Computed properties of Ga2B3N3P2 (Cm)

Ga2B3N3P2 was derived from Al2B3N3P2 (Cm; itself made from BN by substitution) by replacing Al by Ga.

Method
Structure relaxed by r2SCAN in the program VASP. Relaxed separately: PBE (VASP) and the machine-learned potential PET-OMat-S.

Computing times, on virtual CPUs of a shared server
Method | k-points | One run
r2SCAN (VASP) | 8×8×8 | 4.7 min on 2 CPUs
PBE (VASP) | 8×8×8 | 4.3 min on 1 CPU
PET-OMat-S | n/a | under 1 s on 1 CPU
One run is the wall time to compute the 10-atom cell from scratch, at fixed geometry with those k-points, plus any analysis of its bands, orbitals and charges, which differs between methods.

A machine-learned potential finds that this structure, once disturbed, distorts and gains at least 51 meV per atom. The formation energy's elemental references include orthorhombic P.

Structure
Monoclinic, Cm (No. 8), with a = 9.870 Å, b = 3.102 Å, c = 7.556 Å, β = 116.8°
B 2a (0.000, 0, 0.990), 2a (0.223, 0, 0.829), 2a (0.410, 0, 0.666)
N 2a (0.990, 0, 0.184), 2a (0.173, 0, 0.015), 2a (0.403, 0, 0.869)
Ga 2a (0.575, 0, 0.358), 2a (0.786, 0, 0.165)
P 2a (0.610, 0, 0.680), 2a (0.831, 0, 0.493)

Properties
Property | Method and value
Band gap (eV) | r2SCAN gives 1.41, PBE gives 1.08
Formation energy (eV/atom) | r2SCAN gives −0.411, PBE gives −0.300, PET-OMat-S gives −0.338
Volume per atom (Å³) | r2SCAN gives 10.33, PBE gives 10.48, PET-OMat-S gives 10.45
Harmonic-mean electron mass (m_e) | r2SCAN gives 0.412, PBE gives 0.410
Harmonic-mean hole mass (m_e) | r2SCAN gives 0.36, PBE gives 0.37

In r2SCAN the gap is indirect; the valence edge is mainly P p, N p and B p.

Stability
At 0 K, PET-OMat-S finds it unstable, with imaginary vibration at the zone centre (down to 211i cm⁻¹).